Relaxed structures: Fe4Co3Pd

A uniaxial stress strained Fe4Co3Pd along [111]. Positive strain is tensile. The atoms and the rest of the lattice relaxed, so that the only stress is the imposed one.

Fe4Co3Pd (Im-3m), spin-polarized, relaxed in LDA (VASP):
{"group": "Im-3m", "cell": {"a": 5.645}, "sites": [["Co", "6b", 0, 0, 0.5], ["Fe", "8c", 0.25, 0.25, 0.25], ["Pd", "2a", 0, 0, 0]]}

Fe4Co3Pd (Im-3m), -1.5% uniaxial strain along [111], spin-polarized, relaxed in LDA (VASP):
{"group": "R-3m", "cell": {"a": 8.014, "c": 4.815}, "sites": [["Co", "9e", 0, 0.5, 0], ["Fe", "3b", 0, 0, 0.5], ["Fe", "9d", 0, 0.5, 0.5], ["Pd", "3a", 0, 0, 0]]}

Fe4Co3Pd (Im-3m), +1.5% uniaxial strain along [111], spin-polarized, relaxed in LDA (VASP):
{"group": "R-3m", "cell": {"a": 7.952, "c": 4.962}, "sites": [["Co", "9e", 0, 0.5, 0], ["Fe", "3b", 0, 0, 0.5], ["Fe", "9d", 0, 0.5, 0.5], ["Pd", "3a", 0, 0, 0]]}

Fe4Co3Pd (Im-3m), +3% uniaxial strain along [111], spin-polarized, relaxed in LDA (VASP):
{"group": "R-3m", "cell": {"a": 7.923, "c": 5.035}, "sites": [["Co", "9e", 0, 0.5, 0], ["Fe", "3b", 0, 0, 0.5], ["Fe", "9d", 0, 0.5, 0.5], ["Pd", "3a", 0, 0, 0]]}

Fe4Co3Pd (Im-3m), +3% uniaxial strain along [111], other dimensions held, spin-polarized, relaxed in LDA (VASP):
{"group": "R-3m", "cell": {"a": 7.983, "c": 5.035}, "sites": [["Co", "9e", 0, 0.5, 0], ["Fe", "3b", 0, 0, 0.5], ["Fe", "9d", 0, 0.5, 0.5], ["Pd", "3a", 0, 0, 0]]}
